Magnetic moments of Rb3PdVO4 (Cmcm)

The starting structure is that of K3Pd2O4 (Cmcm), with the Pd on one of its sites replaced by V, and K replaced by Rb.

VASP relaxed the atoms and the lattice in PBE+U, with PBE PAW potentials (O, V_pv, Rb_sv, Pd), a 520 eV cutoff, Gaussian smearing of 0.05 eV, U = 3.25 eV on V d and 4×4×2 k-points along the computed cell's own vectors. r2SCAN was run once at that geometry, with no U, from the same starting spins. The spins are collinear and spin–orbit coupling is left out, so no moment has an orbital part. An atom's moment is the part within a sphere round it, so the atoms' moments needn't add up to the cell's. In a test, such moments on V to Ni lay typically 0.2 to 0.4 μB from measured ordered moments. In a test, a search of spin orders like the one below ended with antiparallel spins for three in four known antiferromagnets, and with parallel ones for seven in eight ferromagnets.

Computing times, on virtual CPUs of a shared server
Method | k-points | Work | Runs | Total CPU time
PBE+U (VASP) | 4×4×2 | 1 cell of 18 atoms, relaxed | 7 | 4.3 h
r2SCAN (VASP) | 4×4×2 | 1 cell of 18 atoms, fixed geometry | 1 | 75 min
A total includes any relaxation, mostly from another method's geometry, and further runs for band edges, spin states, other properties or references, whose cells and meshes can differ.

The PBE+U formation energy is against the pure elements, each relaxed by the same method but with no U on V. It includes the fitted corrections of Wang et al. (2021) that the Materials Project uses: −0.687 eV for each O and −1.700 eV for each V. In a test on known compounds, such values lay typically 0.05 eV per atom from measured enthalpies, and over 0.18 in one case of ten. It doesn't show whether the crystal is stable against other compounds.

The crystal is orthorhombic (Cmcm). Its 18-atom cell in extended XYZ format, in Å:
18
Lattice="3.2399 -5.053 0 3.2399 5.053 0 0 0 11.1719" pbc="T T T"
O 1.317 0.784 9.971
O 5.163 0.784 9.971
O 1.317 -0.784 1.201
O 5.163 0.784 6.787
O 5.163 -0.784 1.201
O 1.317 -0.784 4.385
O 1.317 0.784 6.787
O 5.163 -0.784 4.385
V 0 0 5.586
V 0 0 0
Rb 3.24 1.473 0.868
Rb 3.24 -1.473 6.454
Rb 3.24 2.044 8.379
Rb 3.24 -1.473 10.304
Rb 3.24 -2.044 2.793
Rb 3.24 1.473 4.718
Pd 3.24 4.353 2.793
Pd 3.24 -4.353 8.379

Spin moments in μB, in the same order of atoms:
PBE+U: 0.03 0.03 0.03 −0.03 0.03 −0.03 −0.03 −0.03 1.75 −1.75 0.00 0.00 0.00 0.00 0.00 0.00 0.00 0.00
r2SCAN: 0.03 0.03 0.03 −0.03 0.03 −0.03 −0.03 −0.03 1.65 −1.65 0.00 0.00 0.00 0.00 0.00 0.00 0.00 0.00

Property | Method and value
Net spin moment of the 18-atom cell | PBE+U gives 0.00 μB, r2SCAN gives 0.00 μB
Formation energy | PBE+U gives −1.650 eV/atom
Volume | PBE+U gives 20.32 Å³ per atom

In PBE+U the state given has antiparallel spins that cancel, and a gap at the computed k-points. Its spins started with sizes of 3 μB on V. The crystal was first relaxed from a start with parallel spins, and one other pattern of signs was then tried at that geometry. That lay 2 meV per atom of V below the first state, so it was relaxed in its turn and is the one given. The first had parallel spins, with a net moment of 4.00 μB for this cell. So small a difference leaves the true order open. The relaxation kept the symmetry of the atoms and their starting spins. Any distortions of under 0.02 Å were then averaged out.